MgLu2TiO6 (R3)

MgLu2TiO6 was built from MgY2HfO6 (R3) by replacing Y by Lu, then replacing Hf by Ti.

Method
r2SCAN: meta-GGA DFT (VASP), gave the structure
HSE06: hybrid DFT (VASP), at the r2SCAN geometry
PBEsol: plane-wave DFT (VASP), relaxed for itself

Computing times, on virtual CPUs of a shared AMD EPYC server
Method | k-points | One run
r2SCAN (VASP) | 6×6×6 | not given
PBEsol (VASP) | 6×6×6 | not given
mBJ (VASP) | 6×6×6 | not given
TASK (GPAW) | 6×6×6 | 4.6 min on 8 CPUs
HSE06 (VASP) | 3×3×3 | not given
DD-r2SCANH (VASP) | 3×3×3 | not given
HSE06+BSE (VASP) | 5×5×5 | not given
One run is the wall time to compute the 10-atom cell from scratch, at fixed geometry with those k-points, plus any analysis of its bands, orbitals and charges, which differs between methods. One run of DD-r2SCANH (VASP) leaves out the run for its permittivity. The time of a method with +BSE in its name includes its semilocal bands and screening, but not the run whose gap it borrows.

Optical values are for the mean permittivity over polarisations, from direct transitions, broadened by 0.1 eV or more, and lack excitons, local fields and phonons. They have a k-mesh of their own (12×12×12), which can leave them a few per cent off. For HSE06 they come from the transitions of r2SCAN, all moved by the difference between the direct gaps, which can jump by a few tenths of an eV where that gap changes its k-point or its bands. The onset of absorption is not the band gap. In tests on known crystals, it was typically 23% too low in PBEsol and 8% too low in r2SCAN, but 9% too high with the hybrid HSE06. In tests on transparent crystals, the index at 589 nm was typically 11% too high in PBEsol and 6% too high in r2SCAN, and 3 or 4% off with the hybrid HSE06.

Structure
The crystal is trigonal (R3). Its primitive cell in POSCAR format:
MgLu2TiO6
1.0
2.6889 1.5524 4.6334
-2.6889 1.5524 4.6334
0 -3.1049 4.6334
O Mg Lu Ti
6 1 2 1
Direct
0.0546 0.4392 0.6562
0.4392 0.6562 0.0546
0.6562 0.0546 0.4392
0.9168 0.5761 0.1474
0.5761 0.1474 0.9168
0.1474 0.9168 0.5761
0.2799 0.2799 0.2799
0.9998 0.9998 0.9998
0.5013 0.5013 0.5013
0.783 0.783 0.783

Properties
Property | Method and value
Band gap (eV) | r2SCAN gives 3.99, HSE06 gives 5.30, PBEsol gives 3.53
Formation energy (eV/atom) | r2SCAN gives −3.563, PBEsol gives −3.329
Volume per atom (Å³) | r2SCAN gives 11.60, PBEsol gives 11.51
Onset of strong absorption (10 per μm), in eV | r2SCAN gives 4.02, HSE06 gives 5.29, PBEsol gives 3.58
Reflectance at 589 nm (%) | r2SCAN gives 14.0, HSE06 gives 11.8, PBEsol gives 16.5
Refractive index at 589 nm | r2SCAN gives 2.20, HSE06 gives 2.05, PBEsol gives 2.37

In r2SCAN the gap is nearly direct; the valence edge is mainly O p; the conduction edge is mainly Ti d.

Stability
At 0 K, the machine-learned potential MACE-MPA-0 finds no imaginary vibration in a supercell of 80 atoms.